Relaxed structures: Ge3N4

The amount of C in Ge3N4 was varied, by putting it in place of one N atom (site 2 of 2) in cells of 28 and 14 atoms. In each cell the atoms and the lattice relaxed.

C substituting for N (site 2 of 2) in Ge3N4 (P63/m), 12.5% C, spin-polarized, relaxed in LDA (GPAW):
{"group": "P-6", "cell": {"a": 8.15, "c": 3.047}, "sites": [["C", "1b", 0, 0, 0.5], ["Ge", "3j", 0.0752, 0.5704, 0], ["Ge", "3k", 0.2679, 0.1023, 0.5], ["N", "1c", "1/3", "2/3", 0], ["N", "3j", 0.3471, 0.0368, 0], ["N", "3k", 0.0007, 0.6389, 0.5]]}
